Relaxed structures: Sn3Te

In Sn3Te, every Sn atom was replaced by Ge or Zr. Each began in the structure of Sn3Te, and the atoms and the lattice relaxed within its symmetry.

Sn3Te (P4/mmm), relaxed in MS0 (VASP):
{"group": "P4/mmm", "cell": {"a": 4.342, "c": 6.201}, "sites": [["Sn", "1a", 0, 0, 0], ["Sn", "1b", 0, 0, 0.5], ["Sn", "1c", 0.5, 0.5, 0], ["Te", "1d", 0.5, 0.5, 0.5]]}

Ge3Te (P4/mmm), relaxed in PBEsol (our DFT code):
{"group": "P4/mmm", "cell": {"a": 3.965, "c": 5.667}, "sites": [["Ge", "1a", 0, 0, 0], ["Ge", "1b", 0, 0, 0.5], ["Ge", "1c", 0.5, 0.5, 0], ["Te", "1d", 0.5, 0.5, 0.5]]}

Ge3Te (P4/mmm), relaxed in r2SCAN+rVV10 (our DFT code):
{"group": "P4/mmm", "cell": {"a": 3.978, "c": 5.678}, "sites": [["Ge", "1a", 0, 0, 0], ["Ge", "1b", 0, 0, 0.5], ["Ge", "1c", 0.5, 0.5, 0], ["Te", "1d", 0.5, 0.5, 0.5]]}

Ge3Te (P4/mmm), relaxed in MS0 (VASP):
{"group": "P4/mmm", "cell": {"a": 3.943, "c": 5.63}, "sites": [["Ge", "1a", 0, 0, 0], ["Ge", "1b", 0, 0, 0.5], ["Ge", "1c", 0.5, 0.5, 0], ["Te", "1d", 0.5, 0.5, 0.5]]}

Zr3Te (P4/mmm), unstable to distortion according to a learned potential, relaxed in PBEsol (our DFT code):
{"group": "P4/mmm", "cell": {"a": 4.08, "c": 5.855}, "sites": [["Te", "1d", 0.5, 0.5, 0.5], ["Zr", "1a", 0, 0, 0], ["Zr", "1b", 0, 0, 0.5], ["Zr", "1c", 0.5, 0.5, 0]]}

Zr3Te (P4/mmm), unstable to distortion according to a learned potential, relaxed in r2SCAN+rVV10 (our DFT code):
{"group": "P4/mmm", "cell": {"a": 4.131, "c": 5.9}, "sites": [["Te", "1d", 0.5, 0.5, 0.5], ["Zr", "1a", 0, 0, 0], ["Zr", "1b", 0, 0, 0.5], ["Zr", "1c", 0.5, 0.5, 0]]}

Zr3Te (P4/mmm), unstable to distortion according to a learned potential, relaxed in MS0 (VASP):
{"group": "P4/mmm", "cell": {"a": 4.127, "c": 5.903}, "sites": [["Te", "1d", 0.5, 0.5, 0.5], ["Zr", "1a", 0, 0, 0], ["Zr", "1b", 0, 0, 0.5], ["Zr", "1c", 0.5, 0.5, 0]]}
